Trigonal Sr3InCoO6 from first principles

The starting structure is that of Sr3InNiO6 (R-3c), with Ni replaced by Co.

VASP relaxed the atoms and the lattice in PBE+U, with PBE PAW potentials (O, Co, Sr_sv, In_d), a 520 eV cutoff, Gaussian smearing of 0.05 eV, U = 3.32 eV on Co d and 4×4×4 k-points along the computed cell's own vectors. r2SCAN was run once at that geometry, with no U, from the same starting spins. The spins are collinear and spin–orbit coupling is left out, so no moment has an orbital part. An atom's moment is the part within a sphere round it, so the atoms' moments needn't add up to the cell's.

Computing times, on virtual CPUs of a shared server
Method | k-points | Work | Runs | Total CPU time
PBE+U (VASP) | 4×4×4 | 1 cell of 22 atoms, relaxed | 8 | 2.2 h
r2SCAN (VASP) | 4×4×4 | 1 cell of 22 atoms, fixed geometry | 1 | 37 min
A total includes any relaxation, mostly from another method's geometry, and further runs for band edges, spin states, other properties or references, whose cells and meshes can differ.

The PBE+U formation energy is against the pure elements, each relaxed by the same method but with no U on Co. It includes the fitted corrections of Wang et al. (2021) that the Materials Project uses: −0.687 eV for each O and −1.638 eV for each Co. In a test on known compounds, such values lay typically 0.05 eV per atom from measured enthalpies, and over 0.18 in one case of ten. It doesn't show whether the crystal is stable against other compounds.

The crystal is trigonal (R-3c). Its 22-atom cell in JSON:
{"lattice_angstrom": [[4.8406, 2.7947, 3.7299], [-4.8406, 2.7947, 3.7299], [0.0, -5.5894, 3.7299]], "species": ["O", "O", "O", "O", "O", "O", "O", "O", "O", "O", "O", "O", "Co", "Co", "Sr", "Sr", "Sr", "Sr", "Sr", "Sr", "In", "In"], "fractional": [[0.0421, 0.7201, 0.9124], [0.7201, 0.9124, 0.0421], [0.9124, 0.0421, 0.7201], [0.5421, 0.4124, 0.2201], [0.4124, 0.2201, 0.5421], [0.2201, 0.5421, 0.4124], [0.9579, 0.2799, 0.0876], [0.2799, 0.0876, 0.9579], [0.0876, 0.9579, 0.2799], [0.4579, 0.5876, 0.7799], [0.5876, 0.7799, 0.4579], [0.7799, 0.4579, 0.5876], [0.0, 0.0, 0.0], [0.5, 0.5, 0.5], [0.1182, 0.3818, 0.75], [0.3818, 0.75, 0.1182], [0.75, 0.1182, 0.3818], [0.6182, 0.25, 0.8818], [0.25, 0.8818, 0.6182], [0.8818, 0.6182, 0.25], [0.75, 0.75, 0.75], [0.25, 0.25, 0.25]]}

Spin moments in μB, in the same order of atoms:
PBE+U: 0.00 0.00 0.00 0.00 0.00 0.00 0.00 0.00 0.00 0.00 0.00 0.00 0.00 0.00 0.00 0.00 0.00 0.00 0.00 0.00 0.00 0.00
r2SCAN: 0.00 0.00 0.00 0.00 0.00 0.00 0.00 0.00 0.00 0.00 0.00 0.00 0.00 0.00 0.00 0.00 0.00 0.00 0.00 0.00 0.00 0.00

Net spin moment of the 22-atom cell: PBE+U gives 0.00 μB, r2SCAN gives 0.01 μB
Formation energy: PBE+U gives −2.513 eV/atom
Volume: PBE+U gives 13.76 Å³ per atom

In PBE+U the state given has no atom with a moment of 0.1 μB or more, and a gap at the computed k-points. Its spins started with sizes of 0.6 μB on Co. The crystal was first relaxed from a start with parallel spins, and one other pattern of signs was then tried at that geometry. That ended with much the same moments as the first. An order that wasn't tried may lie lower. The same was done from high starting moments on Co, which ended 44 meV per atom higher, with up to 3.0 μB on Co. The relaxation kept the symmetry of the atoms and their starting spins. Any distortions of under 0.02 Å were then averaged out.